Relaxed structures: CaPdCuGa

Films of CaPdCuGa with (11-20) faces were cut to different thicknesses. Each has the bulk's composition, and bare surfaces. The in-plane lattice was held at the bulk's, and all atoms relaxed.

CaPdCuGa (R3m), relaxed in PBEsol:
{"group": "R3m", "cell": {"a": 4.28, "c": 14.594}, "sites": [["Ca", "3a", 0, 0, 0.9999], ["Cu", "3a", 0, 0, 0.805], ["Ga", "3a", 0, 0, 0.5033], ["Pd", "3a", 0, 0, 0.1977]]}

The (11-20) surface of CaPdCuGa (R3m), 4.3 Å film, relaxed in r2SCAN:
8
Lattice="7.0025 -0.0335 0 -1.6932 5.26 0 0 0 15.1398" pbc="T T F"
Cu 4.681 0.537 6.526
Ga 6.141 2.613 6.53
Pd 0.609 4.728 6.523
Ca 2.628 2.62 6.686
Ca 6.976 -0.027 8.454
Ga 3.486 0 8.61
Pd 4.957 2.081 8.617
Cu 0.333 3.184 8.614

The (11-20) surface of CaPdCuGa (R3m), 4.3 Å film, relaxed in PBEsol:
8
Lattice="6.9341 0.0001 0 -1.6517 5.1999 0 0 0 15.1398" pbc="T T F"
Cu 4.648 0.537 6.529
Ga 6.097 2.619 6.513
Pd 0.611 4.701 6.538
Ca 2.615 2.606 6.688
Ca 6.908 0.006 8.452
Ga 3.456 0.019 8.627
Pd 4.904 2.101 8.602
Cu 0.355 3.137 8.611

The (11-20) surface of CaPdCuGa (R3m), 8.6 Å film, relaxed in r2SCAN:
16
Lattice="7.0025 -0.0335 0 -1.6932 5.26 0 0 0 19.4193" pbc="T T F"
Ga -0.845 2.638 6.541
Cu 4.675 0.584 6.552
Ca 2.608 2.593 6.594
Pd 0.647 4.66 6.574
Ca 0.006 0.02 8.611
Pd 4.893 2.114 8.643
Ga 3.465 0.018 8.668
Cu 0.355 3.177 8.678
Cu 4.703 0.531 10.741
Ca 2.661 2.633 10.808
Ga 6.12 2.631 10.751
Pd 0.545 4.761 10.776
Pd 4.994 2.013 12.845
Ca 5.262 5.206 12.826
Ga 3.503 -0.009 12.879
Cu 0.328 3.23 12.867

The (11-20) surface of CaPdCuGa (R3m), 8.6 Å film, relaxed in PBEsol:
16
Lattice="6.9341 0.0001 0 -1.6517 5.1999 0 0 0 19.4193" pbc="T T F"
Ga -0.827 2.611 6.541
Cu 4.648 0.579 6.566
Ca 2.595 2.579 6.611
Pd 0.644 4.632 6.586
Ca 0.007 0.024 8.613
Pd 4.841 2.132 8.647
Ga 3.439 0.028 8.671
Cu 0.379 3.138 8.683
Cu 4.672 0.538 10.736
Ga 6.08 2.628 10.748
Ca 2.648 2.624 10.807
Pd 0.548 4.732 10.772
Pd 4.937 2.032 12.833
Ca 5.236 5.179 12.809
Ga 3.466 0.011 12.878
Cu 0.355 3.179 12.853

The (11-20) surface of CaPdCuGa (R3m), 12.8 Å film, relaxed in r2SCAN:
24
Lattice="7.0025 -0.0335 0 -1.6932 5.26 0 0 0 23.6988" pbc="T T F"
Cu 4.691 0.576 6.566
Ca 2.618 2.599 6.608
Ga 6.141 2.618 6.554
Pd 0.653 4.668 6.555
Ca 0.013 0.017 8.629
Ga 3.464 0.005 8.665
Pd 4.896 2.092 8.664
Cu 0.345 3.187 8.673
Cu 4.675 0.556 10.783
Ca 2.643 2.62 10.791
Ga 6.137 2.62 10.763
Pd 0.59 4.71 10.805
Ga 3.482 0.007 12.935
Ca 6.99 -0.027 12.908
Pd 4.938 2.063 12.894
Cu 0.327 3.203 12.916
Cu 4.693 0.54 15.026
Ga 6.119 2.618 15.034
Pd 0.548 4.739 15.035
Ca 2.668 2.63 15.07
Ga 3.486 0.005 17.145
Pd 5.001 2.022 17.144
Cu 0.343 3.223 17.133
Ca 5.273 5.212 17.091

The (11-20) surface of CaPdCuGa (R3m), 12.8 Å film, relaxed in PBEsol:
24
Lattice="6.9341 0.0001 0 -1.6517 5.1999 0 0 0 23.6988" pbc="T T F"
Cu 4.662 0.572 6.588
Ca 2.603 2.582 6.626
Ga 6.091 2.624 6.564
Pd 0.65 4.64 6.582
Ca 0.013 0.022 8.645
Ga 3.443 0.012 8.68
Pd 4.841 2.113 8.676
Cu 0.368 3.144 8.687
Cu 4.647 0.562 10.788
Ca 2.629 2.608 10.8
Ga 6.09 2.624 10.77
Pd 0.594 4.683 10.808
Ga 3.449 0.024 12.929
Ca 6.922 0.009 12.899
Pd 4.887 2.083 12.891
Cu 0.354 3.162 12.911
Cu 4.661 0.544 15.012
Ga 6.084 2.612 15.019
Pd 0.548 4.713 15.022
Ca 2.654 2.622 15.054
Ga 3.45 0.024 17.134
Pd 4.943 2.04 17.116
Cu 0.369 3.172 17.111
Ca 5.244 5.182 17.073

The (11-20) surface of CaPdCuGa (R3m), 17.1 Å film, relaxed in r2SCAN:
32
Lattice="7.0025 -0.0335 0 -1.6932 5.26 0 0 0 27.9783" pbc="T T F"
Ga 6.145 2.601 6.523
Pd 0.645 4.66 6.54
Cu 4.691 0.576 6.554
Ca 2.621 2.597 6.601
Ca 0.013 0.017 8.611
Ga 3.459 0.02 8.635
Pd 4.902 2.104 8.653
Cu 0.339 3.182 8.662
Cu 4.67 0.557 10.767
Ca 2.647 2.62 10.783
Ga 6.131 2.632 10.77
Pd 0.609 4.71 10.777
Ga 3.461 0.013 12.939
Pd 4.957 2.03 12.896
Cu 0.322 3.223 12.913
Ca -1.691 5.258 12.911
Ga 6.115 2.626 15.039
Cu 4.669 0.576 15.065
Ca 2.657 2.611 15.067
Pd 0.609 4.676 15.083
Ga 3.476 0.019 17.208
Ca 6.995 -0.027 17.195
Pd 4.957 2.064 17.201
Cu 0.322 3.204 17.211
Cu 4.687 0.535 19.317
Ga 6.114 2.634 19.343
Pd 0.555 4.751 19.326
Ca 2.668 2.631 19.368
Pd 4.993 2.013 21.438
Cu 0.344 3.222 21.424
Ca 5.275 5.211 21.377
Ga 3.491 -0.012 21.456

The (11-20) surface of CaPdCuGa (R3m), 17.1 Å film, relaxed in PBEsol:
32
Lattice="6.9341 0.0001 0 -1.6517 5.1999 0 0 0 27.9783" pbc="T T F"
Ga 6.095 2.611 6.545
Cu 4.664 0.571 6.589
Ca 2.605 2.577 6.634
Pd 0.645 4.632 6.583
Ca 0.013 0.021 8.638
Ga 3.442 0.023 8.668
Pd 4.85 2.121 8.676
Cu 0.363 3.139 8.689
Cu 4.642 0.562 10.785
Ca 2.633 2.61 10.802
Ga 6.085 2.632 10.786
Pd 0.605 4.685 10.794
Ca -0.001 0.001 12.919
Ga 3.429 0.03 12.94
Pd 4.903 2.052 12.905
Cu 0.346 3.179 12.919
Ga 6.07 2.63 15.038
Cu 4.639 0.58 15.06
Ca 2.64 2.601 15.059
Pd 0.61 4.651 15.073
Ga 3.444 0.032 17.192
Ca 6.926 0.01 17.176
Pd 4.898 2.085 17.184
Cu 0.349 3.162 17.193
Cu 4.656 0.539 19.289
Ca 2.655 2.621 19.341
Ga 6.083 2.623 19.31
Pd 0.557 4.721 19.302
Ca 5.247 5.177 21.344
Ga 3.454 0.011 21.433
Pd 4.938 2.032 21.395
Cu 0.371 3.171 21.39
